Relaxed structures: WMo3S6Se2

The amount of N in WMo3S6Se2 was varied, by putting it in place of one Se atom (site 2 of 2) in cells of 36 and 24 atoms. In each cell the atoms and the lattice relaxed.

N substituting for Se (site 2 of 2) in WMo3S6Se2 (P3m1), 16.7% N, relaxed in PBE+D3(BJ) (VASP):
{"group": "P31m", "cell": {"a": 5.489, "c": 24.419}, "sites": [["Mo", "1a", 0, 0, 0.1296], ["Mo", "2b", "1/3", "2/3", 0.1294], ["Mo", "3c", 0, 0.6667, 0.8736], ["Mo", "3c", 0, 0.6862, 0.3743], ["N", "1a", 0, 0, 0.4153], ["S", "1a", 0, 0, 0.3046], ["S", "1a", 0, 0, 0.8097], ["S", "1a", 0, 0, 0.9374], ["S", "2b", "1/3", "2/3", 0.3134], ["S", "2b", "1/3", "2/3", 0.8098], ["S", "2b", "1/3", "2/3", 0.9374], ["S", "3c", 0, 0.6658, 0.1926], ["S", "3c", 0, 0.6665, 0.6906], ["S", "3c", 0, 0.6673, 0.5621], ["Se", "2b", "1/3", "2/3", 0.4444], ["Se", "3c", 0, 0.667, 0.0587], ["W", "1a", 0, 0, 0.6264], ["W", "2b", "1/3", "2/3", 0.6263]]}

N substituting for Se (site 2 of 2) in WMo3S6Se2 (P3m1), 25% N, spin-polarized, relaxed in PBE+D3(BJ) (VASP):
24
Lattice="1.5793 -2.7354 0 1.5793 2.7354 0 0 0 48.2291" pbc="T T T"
Se 1.579 -0.912 1.671
Mo 1.579 0.912 3.402
S 1.579 -0.912 4.952
S 1.579 0.912 7.826
Mo 1.579 -0.912 9.475
N 1.579 0.912 10.409
S 1.579 -0.912 13.204
W 1.579 0.912 14.776
S 1.579 -0.912 16.348
S 1.579 0.912 19.23
Mo 1.579 -0.912 20.792
S 1.579 0.912 22.353
Se 1.579 -0.912 25.313
Mo 1.579 0.912 27.046
S 1.579 -0.912 28.593
S 1.579 0.912 31.479
Mo 1.579 -0.912 33.028
Se 1.579 0.912 34.759
S 1.579 -0.912 37.747
W 1.579 0.912 39.321
S 1.579 -0.912 40.895
S 1.579 0.912 43.815
Mo 1.579 -0.912 45.377
S 1.579 0.912 46.94
